Ba2Cd2Al4PbGe (P-4m2)

This crystal was modelled from BaCdAl2Pb (P4/nmm; itself made from BaMg2Pb2 by substitution) by replacing 50% of the Pb by Ge in an ordered pattern.

Method
Structure relaxed by PBE in the program Quantum ESPRESSO. Relaxed separately: the machine-learned potential MACE-MPA-0.

Computing times, on virtual CPUs of a shared server
Method | k-points | One run
PBE (Quantum ESPRESSO) | 7×7×3 | 2.2 min on 6 CPUs
r2SCAN+D3(BJ) (VASP) | 7×7×3 | not given
MACE-MPA-0 | n/a | under 1 s on 1 CPU
One run is the wall time to compute the 10-atom cell from scratch, at fixed geometry with those k-points, plus any analysis of its bands, orbitals and charges, which differs between methods.

The density of states is a broadened average over interpolated bands, and can be 20% or more from the value at the Fermi level itself. A review of the runs doubts the density of states, as the k-mesh, or the interpolation on it, may be too coarse.

Properties
Formation energy (eV/atom): PBE gives −0.232, MACE-MPA-0 gives −0.214
Volume per atom (Å³): PBE gives 26.43, MACE-MPA-0 gives 26.41
Bulk modulus (GPa): MACE-MPA-0 gives 40
Density of states within 0.4 eV of E_F (states/eV per atom): PBE gives 0.35

It has no band gap in PBE.

Stability
At 0 K, MACE-MPA-0 finds no imaginary vibration in a supercell of 40 atoms. Its PBE energy of mixing from BaCdAl2Pb and BaCdAl2Ge in the P4/nmm structure is +21 meV/atom.

Structure
data_Ba2Cd2Al4PbGe
_symmetry_space_group_name_H-M 'P-4m2'
_symmetry_Int_Tables_number 115
_cell_length_a 4.808
_cell_length_b 4.808
_cell_length_c 11.43
_cell_angle_alpha 90
_cell_angle_beta 90
_cell_angle_gamma 90
loop_
_atom_site_label
_atom_site_fract_x
_atom_site_fract_y
_atom_site_fract_z
Al1 0 0.5 0.3707
Al2 0 0 0
Al3 0.5 0.5 0
Cd1 0 0.5 0.1313
Ba1 0.5 0 0.2516
Ge1 0 0 0.5
Pb1 0.5 0.5 0.5